Relaxed structures: WMo5N6

Shear strain was applied to WMo5N6 between [100] and [010]. The strain is the decrease of the right angle between them, in hundredths of a radian. Indices refer to the conventional cell of the ordered crystal (C2/m). On the hexagonal axes of the simpler crystal in which Mo and W aren't told apart, [010] is of the type <11-20> and [100] is of the type <10-12>. Only the atoms relaxed in the strained cells.

WMo5N6 (C2/m), unstable to distortion according to a learned potential, relaxed in PBE (VASP):
{"group": "C2/m", "cell": {"a": 12.445, "b": 2.863, "c": 7.553, "beta": 115.65}, "sites": [["Mo", "2b", 0, 0.5, 0], ["Mo", "4i", 0.1671, 0.5, 0.8353], ["Mo", "4i", 0.1675, 0, 0.3329], ["N", "4i", 0.0273, 0, 0.8041], ["N", "4i", 0.1373, 0.5, 0.527], ["N", "4i", 0.1944, 0.5, 0.1396], ["W", "2c", 0, 0, 0.5]]}

WMo5N6 (C2/m), +1.5% shear strain between [100] and [010], relaxed in PBE (VASP):
{"group": "P-1", "cell": {"a": 2.863, "b": 6.364, "c": 7.549, "alpha": 65.1, "beta": 79.41, "gamma": 77.86}, "sites": [["Mo", "1d", 0.5, 0, 0], ["Mo", "2i", 0.1673, 0.9979, 0.6671], ["Mo", "2i", 0.3337, 0.4989, 0.8354], ["N", "2i", 0.0283, 0.7495, 0.1959], ["N", "2i", 0.3041, 0.2492, 0.1395], ["N", "2i", 0.3641, 0.7477, 0.5271], ["W", "1g", 0, 0.5, 0.5]]}

WMo5N6 (C2/m), +3% shear strain between [100] and [010], relaxed in PBE (VASP):
{"group": "P-1", "cell": {"a": 2.863, "b": 6.344, "c": 7.541, "alpha": 65.24, "beta": 79.74, "gamma": 78.68}, "sites": [["Mo", "1d", 0.5, 0, 0], ["Mo", "2i", 0.1672, 0.9979, 0.6672], ["Mo", "2i", 0.3344, 0.4989, 0.8354], ["N", "2i", 0.0293, 0.7495, 0.196], ["N", "2i", 0.3027, 0.2491, 0.1394], ["N", "2i", 0.3656, 0.7477, 0.5272], ["W", "1g", 0, 0.5, 0.5]]}

WMo5N6 (C2/m), +4.5% shear strain between [100] and [010], relaxed in PBE (VASP):
{"group": "P-1", "cell": {"a": 2.864, "b": 6.324, "c": 7.533, "alpha": 65.38, "beta": 80.07, "gamma": 79.5}, "sites": [["Mo", "1d", 0.5, 0, 0], ["Mo", "2i", 0.1671, 0.9979, 0.6672], ["Mo", "2i", 0.3351, 0.4988, 0.8354], ["N", "2i", 0.0302, 0.7496, 0.1962], ["N", "2i", 0.3014, 0.249, 0.1393], ["N", "2i", 0.3671, 0.7478, 0.5274], ["W", "1g", 0, 0.5, 0.5]]}
